Relaxed structures: ZnTe

In ZnTe, every Te atom was replaced by S or Se. Each began in the structure of ZnTe, and the atoms and the lattice relaxed within its symmetry.

ZnTe (R3m), relaxed in LDA (VASP):
{"group": "R3m", "cell": {"a": 4.239, "c": 31.325}, "sites": [["Te", "3a", 0, 0, 0.0832], ["Te", "3a", 0, 0, 0.3054], ["Te", "3a", 0, 0, 0.5279], ["Zn", "3a", 0, 0, 0.2225], ["Zn", "3a", 0, 0, 0.4447], ["Zn", "3a", 0, 0, 0]]}

ZnTe (R3m), relaxed in MS2 (VASP):
{"group": "R3m", "cell": {"a": 4.282, "c": 31.693}, "sites": [["Te", "3a", 0, 0, 0.4721], ["Te", "3a", 0, 0, 0.6947], ["Te", "3a", 0, 0, 0.917], ["Zn", "3a", 0, 0, 0.0003], ["Zn", "3a", 0, 0, 0.555], ["Zn", "3a", 0, 0, 0.7773]]}

ZnTe (R3m), relaxed in TM (VASP):
{"group": "R3m", "cell": {"a": 4.275, "c": 31.663}, "sites": [["Te", "3a", 0, 0, 0.083], ["Te", "3a", 0, 0, 0.3053], ["Te", "3a", 0, 0, 0.5278], ["Zn", "3a", 0, 0, 0.2228], ["Zn", "3a", 0, 0, 0.4449], ["Zn", "3a", 0, 0, 0.9999]]}

ZnTe (R3m), relaxed in optB88-vdW (SIESTA):
{"group": "R3m", "cell": {"a": 4.348, "c": 31.979}, "sites": [["Te", "3a", 0, 0, 0.4721], ["Te", "3a", 0, 0, 0.6945], ["Te", "3a", 0, 0, 0.9166], ["Zn", "3a", 0, 0, 0.5555], ["Zn", "3a", 0, 0, 0.7777], ["Zn", "3a", 0, 0, 0]]}

ZnS (R3m), relaxed in HSE06 (our DFT code):
{"group": "R3m", "cell": {"a": 3.835, "c": 28.233}, "sites": [["S", "3a", 0, 0, 0.4721], ["S", "3a", 0, 0, 0.6945], ["S", "3a", 0, 0, 0.9166], ["Zn", "3a", 0, 0, 0.5554], ["Zn", "3a", 0, 0, 0.7777], ["Zn", "3a", 0, 0, 0]]}

ZnS (R3m), relaxed in MS2 (VASP):
{"group": "R3m", "cell": {"a": 3.806, "c": 28.012}, "sites": [["S", "3a", 0, 0, 0.4719], ["S", "3a", 0, 0, 0.6948], ["S", "3a", 0, 0, 0.9166], ["Zn", "3a", 0, 0, 0.0003], ["Zn", "3a", 0, 0, 0.5549], ["Zn", "3a", 0, 0, 0.778]]}

ZnSe (R3m), relaxed in HSE06 (our DFT code):
{"group": "R3m", "cell": {"a": 4.028, "c": 29.691}, "sites": [["Se", "3a", 0, 0, 0.0833], ["Se", "3a", 0, 0, 0.3055], ["Se", "3a", 0, 0, 0.5279], ["Zn", "3a", 0, 0, 0], ["Zn", "3a", 0, 0, 0.2223], ["Zn", "3a", 0, 0, 0.4446]]}

ZnSe (R3m), relaxed in LDA (VASP):
{"group": "R3m", "cell": {"a": 3.938, "c": 29.085}, "sites": [["Se", "3a", 0, 0, 0.0833], ["Se", "3a", 0, 0, 0.3054], ["Se", "3a", 0, 0, 0.5279], ["Zn", "3a", 0, 0, 0], ["Zn", "3a", 0, 0, 0.2224], ["Zn", "3a", 0, 0, 0.4447]]}

ZnSe (R3m), relaxed in MS2 (VASP):
{"group": "R3m", "cell": {"a": 3.986, "c": 29.466}, "sites": [["Se", "3a", 0, 0, 0.0832], ["Se", "3a", 0, 0, 0.3054], ["Se", "3a", 0, 0, 0.5276], ["Zn", "3a", 0, 0, 0.0004], ["Zn", "3a", 0, 0, 0.2225], ["Zn", "3a", 0, 0, 0.4445]]}

ZnSe (R3m), relaxed in optB88-vdW (SIESTA):
{"group": "R3m", "cell": {"a": 4.039, "c": 29.686}, "sites": [["Se", "3a", 0, 0, 0.0834], ["Se", "3a", 0, 0, 0.3056], ["Se", "3a", 0, 0, 0.528], ["Zn", "3a", 0, 0, 0.2223], ["Zn", "3a", 0, 0, 0.4444], ["Zn", "3a", 0, 0, 0]]}
